Computed properties of Ta3NiO8 (Cm)

Ta3NiO8 was modelled from V3NiO8 (Cm) by replacing V by Ta.

The geometry is from r2SCAN (our DFT code, 500 eV cutoff) under symmetry constraints. Values from the hybrid HSE06 (our DFT code) and PBEsol (our DFT code) follow a separate relaxation.

Computing times, on virtual CPUs of a shared AMD EPYC server
Method | k-points | One run
r2SCAN (our DFT code) | 9×9×5 | 2.6 min on 2 CPUs
r2SCAN (VASP) | 9×9×5 | not given
PBEsol (our DFT code) | 9×9×5 | 3.5 min on 1 CPU
MS0 (VASP) | 9×9×5 | not given
r2SCAN+rVV10 (our DFT code) | 9×9×5 | 2.2 min on 2 CPUs
HSE06 (our DFT code) | 9×9×5 | 2.1 min on 16 CPUs
PBEsol+DMFT (w2dynamics) | 10×10×6 | not given
One run is the wall time to compute the 12-atom cell from scratch, at fixed geometry with those k-points, plus any analysis of its bands, orbitals and charges, which differs between methods. DMFT's k-points and times are for primitive cells, which can have fewer atoms, and one run covers its bands and all the iterations of its loop.

A machine-learned potential finds that this structure, once disturbed, distorts and gains at least 13 meV per atom. r2SCAN tends to overstate a metal's moments. HSE06 tends to make a metal's bands too wide and its moments too large, so a GGA is often nearer to measurement. The density of states is a broadened average over interpolated bands, and can be 20% or more from the value at the Fermi level itself. Bulk Ta3NiO8 was computed with parallel spins. At its relaxed geometry under PBEsol, the lower of two antiparallel starts ends within 15 meV per magnetic atom, so the true order is left open.

The crystal is monoclinic (Cm). Its primitive cell in POSCAR format:
Ta3NiO8
1.0
6.1359 -1.9866 -0.0149
6.1359 1.9866 -0.0149
-1.8833 0 6.3986
O Ta Ni
8 3 1
Direct
0.0634 0.0634 0.3061
0.1503 0.1503 0.9344
0.2649 0.2649 0.6702
0.3491 0.3491 0.3173
0.4604 0.4604 0.9392
0.5869 0.5869 0.6257
0.8322 0.8322 0.0136
0.9364 0.9364 0.6504
0.0971 0.0971 0.5837
0.3085 0.3085 0.0169
0.4148 0.4148 0.61
0.0031 0.0031 0.0082

Method | Formation energy (eV/atom) | Spin moment per atom (μB) | Volume per atom (Å³) | Density of states within 0.4 eV of E_F (states/eV per atom)
r2SCAN | −2.665 | 0.17 | 12.99 | 0.19
HSE06 | −2.603 | 0.17 | 12.97 | 0.06
PBEsol | −2.425 | 0.15 | 12.95 | 0.28

It has no band gap in r2SCAN, and the states at the Fermi level are mainly Ta d. It has none in HSE06 either. Dynamical mean-field theory (PBEsol+DMFT in w2dynamics; U = 8.9 eV and J = 0.93 eV on Ni d; a static U of 8 eV on O p) describes the paramagnet at 600 K. Such results depend on U and J, and some true Mott insulators stay metals. The paramagnet is a metal whose carriers scatter off the localised d electrons of Ni, so no mass enhancement is given. It has unscreened d moments of up to 1.9 μB.

At 0 K, the machine-learned potential MACE-MPA-0 finds no imaginary vibration at the zone centre.